Crystal record: Nb2PtSi2 (Immm)

Nb2PtSi2 was built from Nb2NiSi2 (Immm) by replacing Ni by Pt.

Our DFT code relaxed the cell in r2SCAN, with our DFT code's soft PAW datasets, plane waves to 500 eV, Gaussian smearing of 0.1 eV. A copy was also relaxed with the hybrid HSE06 (our DFT code).

Computing times, on virtual CPUs of a shared AMD EPYC server
Method | k-points | One run
r2SCAN (our DFT code) | 13×13×13 | 1.7 min on 1 CPU
SCAN (VASP) | 13×13×13 | not given
MS-PBEl (VASP) | 13×13×13 | not given
HISS (our DFT code) | 11×11×11 | 35 s on 8 CPUs
HSE06 (our DFT code) | 11×11×11 | 35 s on 8 CPUs
One run is the wall time to compute the 5-atom cell from scratch, at fixed geometry with those k-points, plus any analysis of its bands, orbitals and charges, which differs between methods.

The plasma energy is the unscreened one, from the bands' slopes on the Fermi surface, which was sampled on a fine grid of its own, and not on the k-mesh. It is not the plasmon's energy, which is shifted by transitions between bands. Among metals that have been measured, Drude fits to optical data mostly come within 10% of such values for simple and noble metals. They are up to about 40% lower for transition metals and their compounds, and lower still for strongly correlated ones. The mean over directions is a root mean square. Spin-orbit coupling can matter with Pt: in tests on metals with 5d elements, it lowered the plasma energy by 5% typically and 17% at most. The resistivity is only the part that phonons cause in a perfect, ordered crystal, by the Boltzmann equation with harmonic phonons and no thermal expansion. In tests, half of 74 compounds measured 1.1 to 2 times r2SCAN's value, or 1.2 to 2.1 times PBEsol's, in part from their defects. A quarter measured more, carbides often several times as much, and a few about a third less than was computed. Spin-orbit coupling is left out, and can matter with Pt: in tests with Ta, W, Re, Ir and Pt, leaving it out put the resistivity 4 to 36% low. The mean over directions is the inverse of the mean conductivity, and is near a polycrystal's value. HSE06 tends to make a metal's bands too wide and its moments too large, so a GGA is often nearer to measurement.

The crystal is orthorhombic (Immm). Its primitive cell in POSCAR format:
Nb2PtSi2
1.0
-1.8853 2.6133 3.8779
1.8853 -2.6133 3.8779
1.8853 2.6133 -3.8779
Si Pt Nb
2 1 2
Direct
0.2785 0 0.2785
0.7215 0 0.7215
0 0.5 0.5
0.3018 0.3018 0
0.6982 0.6982 0

Formation energy (eV/atom): r2SCAN gives −0.780, HSE06 gives −0.864
Volume per atom (Å³): r2SCAN gives 15.28, HSE06 gives 15.14
Resistivity from phonons at 300 K (mean over directions), in μΩ cm: r2SCAN gives 26.6
Drude plasma energy (mean over directions), in eV: r2SCAN gives 3.52

It has no band gap in r2SCAN, and the states at the Fermi level are mainly Nb d. It has none in HISS or HSE06 either.

At 0 K, r2SCAN finds no imaginary vibration in a supercell of 320 atoms.